Relaxed structures: AgAl

Films of AgAl with (11-20) faces were cut to different thicknesses. Each has the bulk's composition, and bare surfaces. The in-plane lattice was held at the bulk's, and all atoms relaxed.

The (11-20) surface of AgAl (P-6m2), 4.4 Å film, relaxed in PBE (VASP):
6
Lattice="4.4411 0 0 0 5.1354 0 0 0 15.965" pbc="T T F"
Ag 0 2.442 6.546
Al 2.221 0.984 6.567
Al 2.221 3.537 7.983
Ag 0 5.017 7.983
Al 2.221 0.984 9.398
Ag 0 2.442 9.419

The (11-20) surface of AgAl (P-6m2), 5.9 Å film, relaxed in PBE (VASP):
8
Lattice="4.4411 0 0 0 5.1354 0 0 0 17.4475" pbc="T T F"
Ag 0 2.449 6.635
Al 2.221 0.974 6.791
Al 2.221 3.535 7.744
Ag 0 5.025 7.873
Ag 0 2.457 9.574
Al 2.221 0.967 9.704
Al 2.221 3.542 10.656
Ag 0 5.017 10.813

The (11-20) surface of AgAl (P-6m2), 7.4 Å film, relaxed in PBE (VASP):
10
Lattice="4.4411 0 0 0 5.1354 0 0 0 18.93" pbc="T T F"
Al 2.221 0.956 6.606
Ag 0 2.473 6.585
Al 2.221 3.487 7.897
Ag 0 5.061 7.914
Al 2.221 0.904 9.465
Ag 0 2.531 9.465
Al 2.221 3.487 11.033
Ag 0 5.061 11.016
Al 2.221 0.956 12.324
Ag 0 2.473 12.345

The (11-20) surface of AgAl (P-6m2), 8.9 Å film, relaxed in PBE (VASP):
12
Lattice="4.4411 0 0 0 5.1354 0 0 0 20.4126" pbc="T T F"
Ag 0 2.445 6.615
Al 2.221 0.955 6.668
Al 2.221 3.49 7.843
Ag 0 5.043 7.906
Al 2.221 0.908 9.51
Ag 0 2.566 9.499
Al 2.221 3.475 10.902
Ag 0 5.134 10.914
Ag 0 2.475 12.506
Al 2.221 0.923 12.57
Al 2.221 3.523 13.744
Ag 0 5.012 13.797
